Relaxed structures: CaAgCu4

One point defect at a time was put into CaAgCu4: Ag-on-Ca antisite; Cu vacancy; Cu-on-Ag antisite. The perfect cell has 24 atoms. Its lattice was held, and the atoms relaxed.

CaAgCu4 (F-43m), relaxed in PBEsol:
{"group": "F-43m", "cell": {"a": 7.055}, "sites": [["Ag", "4d", 0.25, 0.25, 0.75], ["Ca", "4a", 0, 0, 0], ["Cu", "16e", 0.1242, 0.1242, 0.3758]]}

A neutral Ag-on-Ca antisite in CaAgCu4 (F-43m), 24-atom cell, relaxed in r2SCAN:
{"group": "P-43m", "cell": {"a": 7.109}, "sites": [["Ag", "1a", 0, 0, 0], ["Ag", "4e", 0.2447, 0.2447, 0.7553], ["Ca", "3c", 0, 0.5, 0.5], ["Cu", "4e", 0.3752, 0.3752, 0.3752], ["Cu", "12i", 0.121, 0.121, 0.3691]]}

A neutral Ag-on-Ca antisite in CaAgCu4 (F-43m), 24-atom cell, relaxed in PBEsol:
{"group": "P-43m", "cell": {"a": 7.055}, "sites": [["Ag", "1a", 0, 0, 0], ["Ag", "4e", 0.245, 0.245, 0.755], ["Ca", "3c", 0, 0.5, 0.5], ["Cu", "4e", 0.3751, 0.3751, 0.3751], ["Cu", "12i", 0.1211, 0.1211, 0.3692]]}

A neutral Cu vacancy in CaAgCu4 (F-43m), 24-atom cell, relaxed in r2SCAN:
{"group": "R3m", "cell": {"a": 10.054, "c": 12.314}, "sites": [["Ag", "3a", 0, 0, 0.2525], ["Ag", "9b", 0.1701, 0.3402, 0.5807], ["Ca", "3a", 0, 0, 0.0055], ["Ca", "9b", 0.1737, 0.3474, 0.3304], ["Cu", "9b", 0.083, 0.166, 0.7983], ["Cu", "9b", 0.1628, 0.0814, 0.4539], ["Cu", "9b", 0.1681, 0.3362, 0.9584], ["Cu", "18c", 0.0814, 0.4132, 0.7921]]}

A neutral Cu vacancy in CaAgCu4 (F-43m), 24-atom cell, relaxed in PBEsol:
{"group": "R3m", "cell": {"a": 9.977, "c": 12.22}, "sites": [["Ag", "3a", 0, 0, 0.2521], ["Ag", "9b", 0.17, 0.34, 0.581], ["Ca", "3a", 0, 0, 0.0045], ["Ca", "9b", 0.1728, 0.3455, 0.3308], ["Cu", "9b", 0.083, 0.166, 0.7968], ["Cu", "9b", 0.163, 0.0815, 0.4554], ["Cu", "9b", 0.168, 0.336, 0.9583], ["Cu", "18c", 0.0817, 0.4137, 0.792]]}

A neutral Cu-on-Ag antisite in CaAgCu4 (F-43m), 24-atom cell, relaxed in r2SCAN:
{"group": "P-43m", "cell": {"a": 7.109}, "sites": [["Ag", "3c", 0, 0.5, 0.5], ["Ca", "4e", 0.2481, 0.2481, 0.2481], ["Cu", "1a", 0, 0, 0], ["Cu", "4e", 0.3739, 0.3739, 0.6261], ["Cu", "12i", 0.1247, 0.1247, 0.6285]]}

A neutral Cu-on-Ag antisite in CaAgCu4 (F-43m), 24-atom cell, relaxed in PBEsol:
{"group": "P-43m", "cell": {"a": 7.055}, "sites": [["Ag", "3c", 0, 0.5, 0.5], ["Ca", "4e", 0.2481, 0.2481, 0.2481], ["Cu", "1a", 0, 0, 0], ["Cu", "4e", 0.374, 0.374, 0.626], ["Cu", "12i", 0.1249, 0.1249, 0.628]]}
